Computed properties of Mo2In2C (P63/mmc)

Mo2In2C was derived from Mo2Ga2C (P63/mmc) by replacing Ga by In.

r2SCAN: meta-GGA DFT (VASP), gave the structure
PBEsol: plane-wave DFT (GPAW), relaxed for itself
PET-OMAD-S: machine-learned potential, relaxed for itself
AM05: plane-wave DFT (VASP), at the r2SCAN geometry

Computing times, on virtual CPUs of a shared Intel Xeon server
Method | k-points | One run
r2SCAN (VASP) | 11×11×2 | not given
PBEsol (GPAW) | 11×11×2 | 2 min on 4 CPUs
AM05 (VASP) | 11×11×2 | not given
PET-OMAD-S | n/a | under 1 s on 1 CPU
One run is the wall time to compute the 10-atom cell from scratch, at fixed geometry with those k-points, plus any analysis of its bands, orbitals and charges, which differs between methods.

The formation energy's elemental references include diamond-cubic C. The density of states is a broadened average over interpolated bands, and can be 20% or more from the value at the Fermi level itself.

The crystal is hexagonal (P63/mmc). Its primitive cell in POSCAR format:
Mo2In2C
1.0
3.1602 0 0
-1.5801 2.7368 0
0 0 19.2835
C In Mo
2 4 4
Direct
0 0 0
0 0 0.5
0.3333 0.6667 0.6769
0.6667 0.3333 0.3231
0.6667 0.3333 0.1769
0.3333 0.6667 0.8231
0.3333 0.6667 0.0575
0.6667 0.3333 0.9425
0.6667 0.3333 0.5575
0.3333 0.6667 0.4425

Property | r2SCAN | PBEsol | PET-OMAD-S | AM05
Formation energy (eV/atom) | −0.068 | −0.082 | −0.081 | n/a
Volume per atom (Å³) | 16.68 | 16.23 | 16.31 | n/a
Bulk modulus (GPa) | n/a | n/a | 129 | n/a
Density of states at E_F (states/eV per atom) | 0.47 | 0.50 | n/a | 0.53

It has no band gap in r2SCAN, and the states at the Fermi level are mainly Mo d.

At 0 K, PET-OMAD-S finds no imaginary vibration in a supercell of 40 atoms.